Tetragonal Sc3NiCu2 from first principles

Sc3NiCu2 was built from Sc3NiZn2 (P4/mmm) by replacing Zn by Cu.

Method
r2SCAN: meta-GGA DFT (our DFT code), gave the structure
PBEsol: plane-wave DFT (our DFT code), relaxed for itself

Computing times, on virtual CPUs of a shared AMD EPYC server
Method | k-points | One run
r2SCAN (our DFT code) | 11×11×4 | 50 s on 1 CPU
PBEsol (our DFT code) | 11×11×4 | 32 s on 1 CPU
MGGAC (VASP) | 11×11×4 | not given
SCAN (GPAW) | 11×11×4 | not given
HSE06 (our DFT code) | 9×9×3 | 35 s on 4 CPUs
HSE03 (our DFT code) | 9×9×3 | 31 s on 4 CPUs
One run is the wall time to compute the 6-atom cell from scratch, at fixed geometry with those k-points, plus any analysis of its bands, orbitals and charges, which differs between methods.

The properties listed below are for a state with no moment on Ni. The plasma energy is the unscreened one, from the bands' slopes on the Fermi surface, which was sampled on a fine grid of its own, and not on the k-mesh. It is not the plasmon's energy, which is shifted by transitions between bands. Among metals that have been measured, Drude fits to optical data mostly come within 10% of such values for simple and noble metals. They are up to about 40% lower for transition metals and their compounds, and lower still for strongly correlated ones. The mean over directions is a root mean square. The resistivity is only the part that phonons cause in a perfect, ordered crystal, by the Boltzmann equation with harmonic phonons and no thermal expansion. In tests, half of 74 compounds measured 1.1 to 2 times r2SCAN's value, or 1.2 to 2.1 times PBEsol's, in part from their defects. A quarter measured more, carbides often several times as much, and a few about a third less than was computed. The mean over directions is the inverse of the mean conductivity, and is near a polycrystal's value.

Structure
The crystal is tetragonal (P4/mmm). Its primitive cell in JSON:
{"lattice_angstrom": [[3.1971, 0.0, 0.0], [0.0, 3.1971, 0.0], [0.0, 0.0, 9.6725]], "species": ["Sc", "Sc", "Sc", "Ni", "Cu", "Cu"], "fractional": [[0.0, 0.0, 0.0], [0.0, 0.0, 0.3398], [0.0, 0.0, 0.6602], [0.5, 0.5, 0.5], [0.5, 0.5, 0.1714], [0.5, 0.5, 0.8286]]}

Stability
At 0 K, r2SCAN finds no imaginary vibration in a supercell of 192 atoms.

Properties
Method | Formation energy (eV/atom) | Volume per atom (Å³) | Resistivity from phonons at 300 K (mean over directions), in μΩ cm | Drude plasma energy (mean over directions), in eV
r2SCAN | −0.356 | 16.48 | 21.1 | 5.21
PBEsol | −0.350 | 16.08 | 20.5 | 5.15

It has no band gap in r2SCAN. It has none in HSE06 or HSE03 either.